Relaxed structures: Li3BN2

Hydrostatic pressure was applied to Li3BN2. The atoms and the lattice relaxed at each pressure.

Li3BN2 (P42/mnm), relaxed in PBEsol (VASP):
{"group": "P4_2/mnm", "cell": {"a": 4.634, "c": 5.142}, "sites": [["B", "2b", 0, 0, 0.5], ["Li", "2a", 0, 0, 0], ["Li", "4d", 0, 0.5, 0.25], ["N", "4f", 0.2053, 0.7947, 0.5]]}

Li3BN2 (P42/mnm), relaxed in SOGGA (VASP):
{"group": "P4_2/mnm", "cell": {"a": 4.633, "c": 5.11}, "sites": [["B", "2b", 0, 0, 0.5], ["Li", "2a", 0, 0, 0], ["Li", "4d", 0, 0.5, 0.25], ["N", "4f", 0.2056, 0.7944, 0.5]]}

Li3BN2 (P42/mnm), relaxed in LDA (ABINIT):
{"group": "P4_2/mnm", "cell": {"a": 4.575, "c": 5.027}, "sites": [["B", "2b", 0, 0, 0.5], ["Li", "2a", 0, 0, 0], ["Li", "4d", 0, 0.5, 0.25], ["N", "4f", 0.2064, 0.7936, 0.5]]}

Li3BN2 (P42/mnm), relaxed in HSE06 (VASP):
{"group": "P4_2/mnm", "cell": {"a": 4.622, "c": 5.177}, "sites": [["B", "2b", 0, 0, 0.5], ["Li", "2a", 0, 0, 0], ["Li", "4d", 0, 0.5, 0.25], ["N", "4f", 0.2044, 0.7956, 0.5]]}

Li3BN2 (P42/mnm), at 5 GPa, relaxed in PBEsol (VASP):
{"group": "P4_2/mnm", "cell": {"a": 4.577, "c": 4.945}, "sites": [["B", "2b", 0, 0, 0.5], ["Li", "2a", 0, 0, 0], ["Li", "4d", 0, 0.5, 0.25], ["N", "4f", 0.2068, 0.7932, 0.5]]}

Li3BN2 (P42/mnm), at 5 GPa, relaxed in SOGGA (VASP):
{"group": "P4_2/mnm", "cell": {"a": 4.577, "c": 4.917}, "sites": [["B", "2b", 0, 0, 0.5], ["Li", "2a", 0, 0, 0], ["Li", "4d", 0, 0.5, 0.25], ["N", "4f", 0.2071, 0.7929, 0.5]]}

Li3BN2 (P42/mnm), at 5 GPa, relaxed in LDA (ABINIT):
{"group": "P4_2/mnm", "cell": {"a": 4.522, "c": 4.85}, "sites": [["B", "2b", 0, 0, 0.5], ["Li", "2a", 0, 0, 0], ["Li", "4d", 0, 0.5, 0.25], ["N", "4f", 0.2078, 0.7922, 0.5]]}

Li3BN2 (P42/mnm), at 5 GPa, relaxed in HSE06 (VASP):
{"group": "P4_2/mnm", "cell": {"a": 4.568, "c": 4.987}, "sites": [["B", "2b", 0, 0, 0.5], ["Li", "2a", 0, 0, 0], ["Li", "4d", 0, 0.5, 0.25], ["N", "4f", 0.2058, 0.7942, 0.5]]}

Li3BN2 (P42/mnm), at 10 GPa, relaxed in PBEsol (VASP):
{"group": "P4_2/mnm", "cell": {"a": 4.531, "c": 4.795}, "sites": [["B", "2b", 0, 0, 0.5], ["Li", "2a", 0, 0, 0], ["Li", "4d", 0, 0.5, 0.25], ["N", "4f", 0.208, 0.792, 0.5]]}

Li3BN2 (P42/mnm), at 10 GPa, relaxed in SOGGA (VASP):
{"group": "P4_2/mnm", "cell": {"a": 4.531, "c": 4.769}, "sites": [["B", "2b", 0, 0, 0.5], ["Li", "2a", 0, 0, 0], ["Li", "4d", 0, 0.5, 0.25], ["N", "4f", 0.2083, 0.7917, 0.5]]}

Li3BN2 (P42/mnm), at 10 GPa, relaxed in LDA (ABINIT):
{"group": "P4_2/mnm", "cell": {"a": 4.479, "c": 4.711}, "sites": [["B", "2b", 0, 0, 0.5], ["Li", "2a", 0, 0, 0], ["Li", "4d", 0, 0.5, 0.25], ["N", "4f", 0.2089, 0.7911, 0.5]]}

Li3BN2 (P42/mnm), at 10 GPa, relaxed in HSE06 (VASP):
{"group": "P4_2/mnm", "cell": {"a": 4.523, "c": 4.832}, "sites": [["B", "2b", 0, 0, 0.5], ["Li", "2a", 0, 0, 0], ["Li", "4d", 0, 0.5, 0.25], ["N", "4f", 0.207, 0.793, 0.5]]}

Li3BN2 (P42/mnm), at 15 GPa, relaxed in PBEsol (VASP):
{"group": "P4_2/mnm", "cell": {"a": 4.491, "c": 4.672}, "sites": [["B", "2b", 0, 0, 0.5], ["Li", "2a", 0, 0, 0], ["Li", "4d", 0, 0.5, 0.25], ["N", "4f", 0.2091, 0.7909, 0.5]]}

Li3BN2 (P42/mnm), at 15 GPa, relaxed in SOGGA (VASP):
{"group": "P4_2/mnm", "cell": {"a": 4.492, "c": 4.649}, "sites": [["B", "2b", 0, 0, 0.5], ["Li", "2a", 0, 0, 0], ["Li", "4d", 0, 0.5, 0.25], ["N", "4f", 0.2093, 0.7907, 0.5]]}

Li3BN2 (P42/mnm), at 15 GPa, relaxed in LDA (ABINIT):
{"group": "P4_2/mnm", "cell": {"a": 4.442, "c": 4.597}, "sites": [["B", "2b", 0, 0, 0.5], ["Li", "2a", 0, 0, 0], ["Li", "4d", 0, 0.5, 0.25], ["N", "4f", 0.2099, 0.7901, 0.5]]}

Li3BN2 (P42/mnm), at 15 GPa, relaxed in HSE06 (VASP):
{"group": "P4_2/mnm", "cell": {"a": 4.483, "c": 4.709}, "sites": [["B", "2b", 0, 0, 0.5], ["Li", "2a", 0, 0, 0], ["Li", "4d", 0, 0.5, 0.25], ["N", "4f", 0.208, 0.792, 0.5]]}
